Relaxed structures: Ti2TaSn

Films of Ti2TaSn with (110) faces were cut to different thicknesses. Each has the bulk's composition, and bare surfaces. The in-plane lattice was held at the bulk's, and all atoms relaxed.

The (110) surface of Ti2TaSn (P4/mmm), 4.8 Å film, relaxed in r2SCAN (VASP):
8
Lattice="6.1874 0 0 0 4.8406 0 0 0 15.3991" pbc="T T F"
Sn 3.094 0 6.127
Ta 0 0 6.577
Ti 1.506 2.42 6.631
Ti 4.681 2.42 6.631
Ti 1.506 0 8.768
Ti 4.681 0 8.768
Ta 0 2.42 8.823
Sn 3.094 2.42 9.272

The (110) surface of Ti2TaSn (P4/mmm), 4.8 Å film, relaxed in PBEsol (GPAW):
8
Lattice="6.1226 0 0 0 4.7972 0 0 0 15.3991" pbc="T T F"
Sn 3.061 0 6.162
Ti 1.519 2.399 6.604
Ti 4.604 2.399 6.604
Ta 0 0 6.669
Ta 0 2.399 8.73
Ti 1.519 0 8.795
Ti 4.604 0 8.795
Sn 3.061 2.399 9.237

The (110) surface of Ti2TaSn (P4/mmm), 7.2 Å film, relaxed in r2SCAN (VASP):
12
Lattice="6.1874 0 0 0 4.8406 0 0 0 17.7982" pbc="T T F"
Sn 3.094 0 6.132
Ta 0 0 6.614
Ti 1.485 2.42 6.562
Ti 4.702 2.42 6.562
Ti 1.496 0 8.899
Ti 4.692 0 8.899
Ta 0 2.42 8.899
Sn 3.094 2.42 8.899
Ta 0 0 11.184
Ti 1.485 2.42 11.236
Ti 4.702 2.42 11.236
Sn 3.094 0 11.667

The (110) surface of Ti2TaSn (P4/mmm), 7.2 Å film, relaxed in PBEsol (GPAW):
12
Lattice="6.1226 0 0 0 4.7972 0 0 0 17.7982" pbc="T T F"
Sn 3.061 0 6.173
Ti 1.469 2.399 6.575
Ti 4.654 2.399 6.575
Ta 0 0 6.652
Ti 1.484 0 8.899
Ti 4.639 0 8.899
Ta 0 2.399 8.899
Sn 3.061 2.399 8.899
Ta 0 0 11.146
Ti 1.469 2.399 11.223
Ti 4.654 2.399 11.223
Sn 3.061 0 11.626

The (110) surface of Ti2TaSn (P4/mmm), 9.6 Å film, relaxed in r2SCAN (VASP):
16
Lattice="6.1874 0 0 0 4.8406 0 0 0 20.1974" pbc="T T F"
Sn 3.094 0 6.106
Ta 0 0 6.605
Ti 1.493 2.42 6.562
Ti 4.694 2.42 6.562
Ti 1.492 0 8.851
Ti 4.695 0 8.851
Ta 0 2.42 8.928
Sn 3.094 2.42 8.913
Ta 0 0 11.27
Sn 3.094 0 11.284
Ti 1.492 2.42 11.346
Ti 4.695 2.42 11.346
Ti 1.493 0 13.636
Ti 4.694 0 13.636
Ta 0 2.42 13.593
Sn 3.094 2.42 14.092

The (110) surface of Ti2TaSn (P4/mmm), 9.6 Å film, relaxed in PBEsol (GPAW):
16
Lattice="6.1226 0 0 0 4.7972 0 0 0 20.1974" pbc="T T F"
Sn 3.061 0 6.163
Ti 1.474 2.399 6.584
Ti 4.649 2.399 6.584
Ta 0 0 6.66
Ti 1.483 0 8.875
Ti 4.64 0 8.875
Ta 0 2.399 8.932
Sn 3.061 2.399 8.91
Ta 0 0 11.266
Sn 3.061 0 11.287
Ti 1.483 2.399 11.323
Ti 4.64 2.399 11.323
Ta 0 2.399 13.538
Ti 1.474 0 13.613
Ti 4.649 0 13.613
Sn 3.061 2.399 14.034
